Relaxed structures: MnFe4Ni

Films of MnFe4Ni with (010) faces were cut to different thicknesses. Each has the bulk's composition, and bare surfaces. Indices refer to the conventional cell of the ordered crystal (Amm2). The in-plane lattice was held at the bulk's, and all atoms relaxed.

MnFe4Ni (Amm2), spin-polarized, relaxed in r2SCAN (doubtful):
{"group": "Amm2", "cell": {"a": 4.124, "b": 2.852, "c": 12.227}, "sites": [["Fe", "2a", 0, 0, 0.3296], ["Fe", "2b", 0.5, 0, 0.1655], ["Fe", "2b", 0.5, 0, 0.4996], ["Fe", "2b", 0.5, 0, 0.8352], ["Mn", "2a", 0, 0, 0.0018], ["Ni", "2a", 0, 0, 0.6683]]}

The (010) surface of MnFe4Ni (Amm2), 4.2 Å film, spin-polarized, relaxed in PBEsol (doubtful):
18
Lattice="11.7472 0 0 0 3.9423 0 0 0 15.8291" pbc="T T F"
Mn 5.965 0 6.309
Fe 11.506 1.971 6.373
Ni 9.818 0 6.52
Fe 7.911 1.971 6.542
Fe 2.137 0 6.703
Fe 3.7 1.971 6.72
Ni 4.221 0 7.915
Fe 7.895 0 7.915
Mn 11.734 0 7.915
Fe 1.604 1.971 7.915
Fe 5.992 1.971 7.915
Fe 9.826 1.971 7.915
Fe 2.137 0 9.127
Fe 3.7 1.971 9.109
Ni 9.818 0 9.309
Fe 7.911 1.971 9.287
Mn 5.965 0 9.52
Fe 11.506 1.971 9.456

The (010) surface of MnFe4Ni (Amm2), 4.2 Å film, spin-polarized, relaxed in r2SCAN (doubtful):
18
Lattice="12.228 0 0 0 4.1236 0 0 0 15.8291" pbc="T T F"
Mn 6.199 0 6.281
Fe 11.87 2.062 6.383
Fe 8.168 2.062 6.521
Ni 10.269 0 6.579
Fe 2.326 0 6.706
Fe 3.912 2.062 6.749
Mn -0.001 0 7.915
Ni 4.426 0 7.915
Fe 8.247 0 7.915
Fe 1.626 2.062 7.915
Fe 6.275 2.062 7.915
Fe 10.106 2.062 7.915
Fe 2.326 0 9.123
Fe 3.912 2.062 9.08
Ni 10.269 0 9.25
Fe 8.168 2.062 9.308
Fe 11.87 2.062 9.446
Mn 6.199 0 9.548

The (010) surface of MnFe4Ni (Amm2), 5.7 Å film, spin-polarized, relaxed in PBEsol:
24
Lattice="11.7472 0 0 0 3.9423 0 0 0 17.2437" pbc="T T F"
Mn 5.964 0 6.268
Fe 3.844 1.971 6.487
Fe 1.653 0 6.567
Ni 9.865 0 6.64
Fe 8.01 1.971 6.576
Fe 11.693 1.971 6.597
Ni 3.914 0 7.699
Fe 5.9 1.971 7.798
Fe 7.861 0 7.914
Fe 1.959 1.971 7.899
Mn 11.736 0 8.034
Fe 9.832 1.971 7.999
Mn 5.862 0 9.21
Fe 3.958 1.971 9.245
Fe 1.987 0 9.33
Fe 7.832 1.971 9.344
Fe 0.026 1.971 9.445
Ni 9.788 0 9.544
Ni 3.991 0 10.603
Fe 5.82 1.971 10.646
Fe 7.527 0 10.677
Fe 2.136 1.971 10.668
Fe 9.718 1.971 10.756
Mn 0.091 0 10.975

The (010) surface of MnFe4Ni (Amm2), 5.7 Å film, spin-polarized, relaxed in r2SCAN (doubtful):
24
Lattice="12.228 0 0 0 4.1236 0 0 0 17.2437" pbc="T T F"
Mn 6.199 0 6.252
Fe 1.98 0 6.53
Fe 12.043 2.062 6.498
Fe 4.007 2.062 6.568
Fe 8.27 2.062 6.571
Ni 10.292 0 6.706
Ni 4.07 0 7.699
Fe 6.156 2.062 7.766
Fe 8.248 0 7.898
Fe 1.918 2.062 7.869
Mn 12.201 0 8.026
Fe 10.213 2.062 8.032
Mn 6.087 0 9.218
Fe 4.099 2.062 9.211
Fe 2.134 0 9.346
Fe 8.032 2.062 9.375
Ni 10.184 0 9.545
Fe 0.042 2.062 9.477
Ni 4.178 0 10.538
Fe 8.094 0 10.714
Fe 2.156 2.062 10.673
Fe 5.929 2.062 10.745
Fe 10.121 2.062 10.675
Mn 0.085 0 10.991

The (010) surface of MnFe4Ni (Amm2), 7.1 Å film, spin-polarized, relaxed in PBEsol:
30
Lattice="11.7472 0 0 0 3.9423 0 0 0 18.6582" pbc="T T F"
Mn 5.893 0 6.343
Fe 1.797 0 6.536
Fe 0.004 1.971 6.541
Ni 9.839 0 6.583
Fe 3.827 1.971 6.553
Fe 7.896 1.971 6.567
Mn 0.027 0 7.93
Ni 3.948 0 7.851
Fe 7.835 0 7.91
Fe 1.969 1.971 7.936
Fe 5.861 1.971 7.901
Fe 9.811 1.971 7.905
Fe 1.969 0 9.329
Mn 5.899 0 9.329
Ni 9.797 0 9.329
Fe 3.937 1.971 9.329
Fe 7.84 1.971 9.329
Fe 11.731 1.971 9.329
Mn 0.027 0 10.728
Fe 7.835 0 10.749
Fe 1.969 1.971 10.722
Ni 3.948 0 10.807
Fe 5.861 1.971 10.757
Fe 9.811 1.971 10.754
Fe 1.797 0 12.122
Ni 9.839 0 12.075
Fe 0.004 1.971 12.117
Fe 3.827 1.971 12.105
Fe 7.896 1.971 12.091
Mn 5.893 0 12.316

The (010) surface of MnFe4Ni (Amm2), 7.1 Å film, spin-polarized, relaxed in r2SCAN (doubtful):
30
Lattice="12.228 0 0 0 4.1236 0 0 0 18.6582" pbc="T T F"
Mn 6.092 0 6.3
Fe 2.094 0 6.543
Fe 8.191 2.062 6.539
Fe 12.183 2.062 6.456
Fe 4.046 2.062 6.64
Ni 10.192 0 6.665
Ni 4.082 0 7.884
Fe 8.153 0 7.876
Mn 12.214 0 7.912
Fe 1.977 2.062 7.886
Fe 6.169 2.062 7.86
Fe 10.206 2.062 7.894
Fe 2.115 0 9.329
Mn 6.071 0 9.329
Ni 10.153 0 9.329
Fe 4.096 2.062 9.329
Fe 8.133 2.062 9.329
Fe 12.223 2.062 9.329
Mn 12.214 0 10.746
Ni 4.082 0 10.774
Fe 8.153 0 10.782
Fe 1.977 2.062 10.772
Fe 6.169 2.062 10.799
Fe 10.206 2.062 10.764
Ni 10.192 0 11.993
Fe 4.046 2.062 12.018
Fe 2.094 0 12.115
Fe 8.191 2.062 12.119
Fe 12.183 2.062 12.202
Mn 6.092 0 12.359

The (010) surface of MnFe4Ni (Amm2), 8.5 Å film, spin-polarized, relaxed in PBEsol:
36
Lattice="11.7472 0 0 0 3.9423 0 0 0 20.0728" pbc="T T F"
Mn 5.912 0 6.336
Fe 1.746 0 6.549
Ni 9.852 0 6.58
Fe 3.826 1.971 6.557
Fe 7.935 1.971 6.564
Fe 11.718 1.971 6.557
Ni 3.928 0 7.834
Fe 7.865 0 7.908
Fe 1.949 1.971 7.936
Fe 5.88 1.971 7.882
Fe 9.815 1.971 7.93
Mn 0.001 0 7.963
Fe 1.93 0 9.346
Mn 5.926 0 9.28
Fe 3.93 1.971 9.305
Fe 7.858 1.971 9.344
Ni 9.801 0 9.412
Fe 11.727 1.971 9.382
Ni 3.927 0 10.661
Fe 7.803 0 10.727
Fe 1.985 1.971 10.729
Fe 5.853 1.971 10.691
Mn 0.053 0 10.793
Fe 9.804 1.971 10.767
Mn 5.874 0 12.109
Fe 3.942 1.971 12.143
Fe 7.823 1.971 12.137
Fe 1.992 0 12.165
Ni 9.802 0 12.239
Fe 0.007 1.971 12.191
Ni 3.978 0 13.493
Fe 7.619 0 13.524
Fe 2.062 1.971 13.509
Fe 5.844 1.971 13.516
Fe 9.699 1.971 13.516
Mn 0.039 0 13.736

The (010) surface of MnFe4Ni (Amm2), 8.5 Å film, spin-polarized, relaxed in r2SCAN (doubtful):
36
Lattice="12.228 0 0 0 4.1236 0 0 0 20.0728" pbc="T T F"
Mn 6.11 0 6.287
Fe 12.103 2.062 6.435
Fe 2.066 0 6.532
Fe 8.219 2.062 6.524
Fe 4.036 2.062 6.641
Ni 10.235 0 6.664
Fe 6.199 2.062 7.829
Ni 4.073 0 7.852
Fe 8.187 0 7.864
Mn 12.214 0 7.919
Fe 1.949 2.062 7.885
Fe 10.206 2.062 7.934
Fe 2.088 0 9.325
Mn 6.096 0 9.307
Fe 4.086 2.062 9.271
Fe 8.134 2.062 9.325
Ni 10.173 0 9.371
Fe 12.22 2.062 9.357
Ni 4.059 0 10.701
Fe 8.202 0 10.748
Fe 2.02 2.062 10.748
Fe 6.106 2.062 10.715
Mn 12.21 0 10.766
Fe 10.199 2.062 10.802
Fe 4.092 2.062 12.138
Fe 2.073 0 12.208
Mn 6.1 0 12.154
Ni 10.187 0 12.22
Fe 0.085 2.062 12.243
Fe 8.063 2.062 12.188
Ni 4.121 0 13.409
Fe 10.15 2.062 13.431
Fe 8.18 0 13.541
Fe 2.105 2.062 13.549
Fe 5.989 2.062 13.638
Mn 12.224 0 13.786
